Monoclinic PtCo3Si4 from first principles

PtCo3Si4 was derived from PtNi3Si4 (Pm; itself made from NiSi by substitution) by replacing Ni by Co.

How was it computed?
VASP relaxed the cell in PBE, with PBE PAW potentials (Si, Co, Pt), a 450 eV cutoff, Gaussian smearing of 0.1 eV. A copy was also relaxed with the machine-learned potential PET-OMat-S.

Computing times, on virtual CPUs of a shared server
Method | k-points | One run
PBE (VASP) | 7×11×7 | 4.1 min on 1 CPU
PET-OMat-S | n/a | under 1 s on 1 CPU
One run is the wall time to compute the 8-atom cell from scratch, at fixed geometry with those k-points, plus any analysis of its bands, orbitals and charges, which differs between methods.

The density of states is a broadened average over interpolated bands, and can be 20% or more from the value at the Fermi level itself. The orbitals' densities at the program's own Fermi level add up to more than the PBE density of states. Two such values in three are over 10% too low, and some by half. The properties listed below are for a state with no moment on Co.

Where are the atoms?
data_PtCo3Si4
_symmetry_space_group_name_H-M 'Pm'
_symmetry_Int_Tables_number 6
_cell_length_a 5.265
_cell_length_b 3.206
_cell_length_c 5.987
_cell_angle_alpha 90
_cell_angle_beta 90.52
_cell_angle_gamma 90
loop_
_atom_site_label
_atom_site_fract_x
_atom_site_fract_y
_atom_site_fract_z
Si1 0.8218 0.5 0.5848
Si2 0.1654 0 0.4395
Si3 0.3086 0.5 0.9177
Si4 0.698 0 0.0534
Co1 0.5032 0 0.7039
Co2 0.0077 0 0.7994
Co3 0.9979 0.5 0.1971
Pt1 0.4974 0.5 0.3042

What is known of its stability?
At 0 K, PET-OMat-S finds it unstable, with imaginary vibration in a supercell of 32 atoms (down to 36i cm⁻¹).

What does the calculation predict?
Method | Formation energy (eV/atom) | Volume per atom (Å³) | Bulk modulus (GPa) | Density of states at E_F (states/eV per atom)
PBE | −0.575 | 12.63 | n/a | 0.30
PET-OMat-S | −0.558 | 12.68 | 184 | n/a

It has no band gap in PBE, and the states at the Fermi level are mainly Co d.